Relaxed structures: NaCrSe2

Films of NaCrSe2 with (11-20) faces were cut to different thicknesses. Each has the bulk's composition, and bare surfaces. The in-plane lattice was held at the bulk's, and all atoms relaxed.

NaCrSe2 (R-3m), spin-polarized, relaxed in r2SCAN:
{"group": "R-3m", "cell": {"a": 3.76, "c": 20.299}, "sites": [["Cr", "3a", 0, 0, 0], ["Na", "3b", 0, 0, 0.5], ["Se", "6c", 0, 0, 0.2658]]}

The (11-20) surface of NaCrSe2 (R-3m), 3.7 Å film, spin-polarized, relaxed in r2SCAN:
8
Lattice="7.1064 -0.0168 0 -1.9751 6.2064 0 0 0 14.8582" pbc="T T F"
Na 3.553 -0.008 6.428
Se 0.918 1.884 6.381
Se 4.213 4.305 6.381
Cr -0.988 3.103 7.292
Cr 0 0 7.566
Na 2.566 3.095 8.43
Se 5.201 1.202 8.477
Se -0.07 4.987 8.477

The (11-20) surface of NaCrSe2 (R-3m), 5.6 Å film, spin-polarized, relaxed in r2SCAN:
12
Lattice="7.1064 -0.0168 0 -1.9751 6.2064 0 0 0 16.7164" pbc="T T F"
Na 3.553 -0.008 6.235
Se 0.84 1.538 6.444
Se 4.292 4.652 6.444
Cr -0.988 3.103 6.848
Cr 0 0 8.358
Se 5.026 1.435 8.358
Na 2.566 3.095 8.358
Se 0.105 4.755 8.358
Cr -0.988 3.103 9.869
Se 0.84 1.538 10.272
Se 4.292 4.652 10.272
Na 3.553 -0.008 10.482

The (11-20) surface of NaCrSe2 (R-3m), 7.4 Å film, spin-polarized, relaxed in r2SCAN:
16
Lattice="7.1064 -0.0168 0 -1.9751 6.2064 0 0 0 18.5747" pbc="T T F"
Na 3.553 -0.008 6.377
Se 0.833 1.549 6.385
Se 4.298 4.64 6.385
Cr -0.988 3.103 6.847
Na 2.566 3.095 8.1
Cr 0 0 8.231
Se 5.102 1.548 8.408
Se 0.029 4.642 8.408
Se 1.016 1.539 10.167
Se 4.115 4.651 10.167
Cr -0.988 3.103 10.344
Na 3.553 -0.008 10.475
Cr 0 0 11.728
Se 5.286 1.537 12.19
Na 2.566 3.095 12.197
Se -0.154 4.653 12.19
